Relaxed structures: Cd2OSe

Films of Cd2OSe with (100) faces were cut to different thicknesses. Each has the bulk's composition, and bare surfaces. Indices refer to the conventional cell of the ordered crystal (Pnma). The in-plane lattice was held at the bulk's, and all atoms relaxed.

The (100) surface of Cd2OSe (Pnma), 6.0 Å film, relaxed in r2SCAN:
16
Lattice="3.8071 0 0 0 14.0037 0 0 0 17.3357" pbc="T T F"
Se 0.952 6.15 6.826
Se 2.855 13.152 6.826
Cd 2.855 4.413 7.357
Cd 0.952 11.415 7.357
Cd 0.952 1.148 7.618
O 2.855 2.319 7.642
Cd 2.855 8.15 7.618
O 0.952 9.321 7.642
O 2.855 4.683 9.693
Cd 0.952 5.854 9.717
O 0.952 11.685 9.693
Cd 2.855 12.856 9.717
Cd 2.855 2.589 9.979
Cd 0.952 9.59 9.979
Se 0.952 0.852 10.51
Se 2.855 7.854 10.51

The (100) surface of Cd2OSe (Pnma), 6.0 Å film, relaxed in PBEsol:
16
Lattice="3.7777 0 0 0 13.9848 0 0 0 17.3357" pbc="T T F"
Se 0.944 6.15 6.842
Se 2.833 13.142 6.842
Cd 2.833 4.408 7.367
Cd 0.944 11.4 7.367
O 2.833 2.318 7.636
O 0.944 9.31 7.636
Cd 0.944 1.135 7.654
Cd 2.833 8.128 7.654
O 2.833 4.675 9.7
Cd 0.944 5.857 9.682
O 0.944 11.667 9.7
Cd 2.833 12.85 9.682
Cd 2.833 2.585 9.969
Cd 0.944 9.577 9.969
Se 0.944 0.842 10.494
Se 2.833 7.835 10.494

The (100) surface of Cd2OSe (Pnma), 9.0 Å film, relaxed in r2SCAN:
24
Lattice="3.8071 0 0 0 14.0037 0 0 0 20.3433" pbc="T T F"
Se 0.952 6.081 6.642
Se 2.855 13.138 6.987
Cd 0.952 11.369 7.197
Cd 2.855 8.048 7.356
Cd 0.952 1.47 7.601
O 0.952 9.337 7.599
O 2.855 2.495 7.826
Cd 2.855 4.659 7.803
Cd 2.855 12.703 9.731
Cd 0.952 9.5 9.987
O 2.855 4.612 10.144
Se 2.855 7.691 10.096
Se 0.952 0.689 10.247
O 0.952 11.613 10.199
Cd 2.855 2.498 10.356
Cd 0.952 5.701 10.613
O 0.952 9.497 12.517
Cd 0.952 11.66 12.54
O 2.855 2.335 12.744
Cd 2.855 8.472 12.742
Cd 0.952 1.046 12.987
Cd 2.855 4.368 13.147
Se 0.952 6.137 13.356
Se 2.855 13.083 13.702

The (100) surface of Cd2OSe (Pnma), 9.0 Å film, relaxed in PBEsol:
24
Lattice="3.7777 0 0 0 13.9848 0 0 0 20.3433" pbc="T T F"
Se 0.944 6.092 6.637
Se 2.833 13.134 7.023
Cd 0.944 11.355 7.224
Cd 2.833 8.035 7.387
Cd 0.944 1.454 7.625
O 0.944 9.323 7.614
O 2.833 2.502 7.83
Cd 2.833 4.662 7.81
Cd 2.833 12.679 9.721
Cd 0.944 9.482 10.002
O 2.833 4.602 10.12
Se 2.833 7.662 10.095
Se 0.944 0.669 10.248
O 0.944 11.594 10.224
Cd 2.833 2.489 10.342
Cd 0.944 5.687 10.622
O 0.944 9.494 12.513
Cd 0.944 11.654 12.533
O 2.833 2.331 12.729
Cd 2.833 8.446 12.719
Cd 0.944 1.043 12.957
Cd 2.833 4.362 13.12
Se 0.944 6.141 13.32
Se 2.833 13.084 13.706

The (100) surface of Cd2OSe (Pnma), 12.0 Å film, relaxed in r2SCAN:
32
Lattice="3.8071 0 0 0 14.0037 0 0 0 23.351" pbc="T T F"
O 2.855 2.288 7.026
Cd 0.952 11.338 7.096
Se 2.855 13.038 7.138
Se 0.952 6.077 7.169
Cd 0.952 1.394 7.423
Cd 2.855 8.045 7.519
O 0.952 9.291 7.511
Cd 2.855 4.274 7.632
Cd 0.952 9.607 9.776
O 2.855 4.553 9.882
Cd 2.855 12.852 9.935
Se 0.952 0.954 10.138
Cd 0.952 5.724 10.081
O 0.952 11.66 10.307
Se 2.855 7.979 10.452
Cd 2.855 2.647 10.822
Cd 0.952 11.356 12.529
Se 0.952 6.025 12.899
O 2.855 2.343 13.044
Se 2.855 13.05 13.213
Cd 2.855 8.28 13.27
Cd 0.952 1.152 13.416
O 0.952 9.45 13.469
Cd 2.855 4.396 13.575
Cd 0.952 9.73 15.719
O 2.855 4.712 15.84
Cd 0.952 5.959 15.832
Cd 2.855 12.609 15.928
Se 0.952 0.966 16.213
Se 2.855 7.926 16.182
Cd 2.855 2.665 16.255
O 0.952 11.716 16.325

The (100) surface of Cd2OSe (Pnma), 12.0 Å film, relaxed in PBEsol:
32
Lattice="3.7777 0 0 0 13.9848 0 0 0 23.351" pbc="T T F"
O 2.833 2.281 7.027
Se 0.944 6.081 7.248
Cd 0.944 11.334 7.198
Se 2.833 13.046 7.198
Cd 0.944 1.39 7.495
Cd 2.833 4.258 7.645
Cd 2.833 8.044 7.594
O 0.944 9.282 7.562
Cd 0.944 9.573 9.837
O 2.833 4.525 9.886
Cd 2.833 12.824 9.944
Cd 0.944 5.708 10.081
Se 0.944 0.923 10.168
O 0.944 11.634 10.318
Se 2.833 7.938 10.491
Cd 2.833 2.626 10.814
Cd 0.944 11.359 12.537
Se 0.944 6.047 12.86
O 2.833 2.351 13.033
Se 2.833 13.062 13.183
Cd 2.833 8.277 13.27
Cd 0.944 1.161 13.407
Cd 2.833 4.412 13.514
O 0.944 9.459 13.465
Cd 0.944 9.727 15.706
O 2.833 4.703 15.789
Cd 0.944 5.941 15.757
Cd 2.833 12.594 15.856
Se 2.833 7.904 16.102
Se 0.944 0.939 16.153
Cd 2.833 2.651 16.153
O 0.944 11.704 16.324

The (100) surface of Cd2OSe (Pnma), 15.0 Å film, relaxed in r2SCAN:
40
Lattice="3.8071 0 0 0 14.0037 0 0 0 26.3586" pbc="T T F"
Se 0.952 6.119 7.009
Cd 0.952 11.375 7.073
Se 2.855 13.085 7.133
O 2.855 2.319 7.163
Cd 2.855 8.058 7.448
Cd 0.952 1.434 7.518
O 0.952 9.332 7.479
Cd 2.855 4.366 7.568
Cd 0.952 9.627 9.741
O 2.855 4.599 9.81
Cd 2.855 12.868 9.904
Cd 0.952 5.721 10.147
Se 0.952 0.948 10.266
O 0.952 11.68 10.298
Se 2.855 7.968 10.351
Cd 2.855 2.752 10.83
Cd 0.952 11.374 12.515
Se 0.952 5.941 12.918
O 2.855 2.387 13.004
Cd 2.855 8.164 13.124
Cd 0.952 1.162 13.234
O 0.952 9.389 13.354
Se 2.855 12.943 13.44
Cd 2.855 4.372 13.844
Cd 0.952 9.754 15.529
Se 0.952 0.966 16.007
O 2.855 4.678 16.061
Se 2.855 7.95 16.093
Cd 2.855 12.723 16.211
Cd 0.952 5.866 16.455
O 0.952 11.601 16.548
Cd 2.855 2.625 16.617
Cd 2.855 8.436 18.841
Cd 0.952 11.368 18.79
Cd 0.952 1.056 18.91
O 2.855 2.33 18.88
Se 0.952 6.083 19.226
O 0.952 9.321 19.195
Cd 2.855 4.373 19.286
Se 2.855 13.121 19.35

The (100) surface of Cd2OSe (Pnma), 15.0 Å film, relaxed in PBEsol:
40
Lattice="3.7777 0 0 0 13.9848 0 0 0 26.3586" pbc="T T F"
Se 0.944 6.139 6.778
Cd 0.944 11.372 7.17
Se 2.833 13.11 7.209
O 2.833 2.411 7.359
Cd 2.833 8.011 7.466
O 0.944 9.314 7.516
Cd 0.944 1.481 7.634
Cd 2.833 4.49 7.632
Cd 0.944 9.548 9.765
O 2.833 4.622 9.88
Cd 2.833 12.79 9.918
Se 0.944 0.878 10.32
O 0.944 11.601 10.312
Cd 0.944 5.672 10.393
Se 2.833 7.874 10.383
Cd 2.833 2.686 10.741
Cd 0.944 11.34 12.527
O 2.833 2.405 12.951
Se 0.944 5.992 13.054
Cd 2.833 8.192 13.138
Cd 0.944 1.199 13.221
Se 2.833 12.984 13.304
O 0.944 9.397 13.408
Cd 2.833 4.347 13.831
Cd 0.944 9.679 15.618
Se 0.944 0.882 15.975
O 2.833 4.609 16.047
Se 2.833 7.87 16.039
Cd 2.833 12.664 15.965
Cd 0.944 5.798 16.44
O 0.944 11.615 16.479
Cd 2.833 2.556 16.594
Cd 2.833 8.474 18.724
Cd 0.944 11.482 18.726
O 2.833 2.322 18.843
Cd 0.944 1.019 18.893
O 0.944 9.403 19
Se 0.944 6.118 19.15
Cd 2.833 4.38 19.188
Se 2.833 13.131 19.581
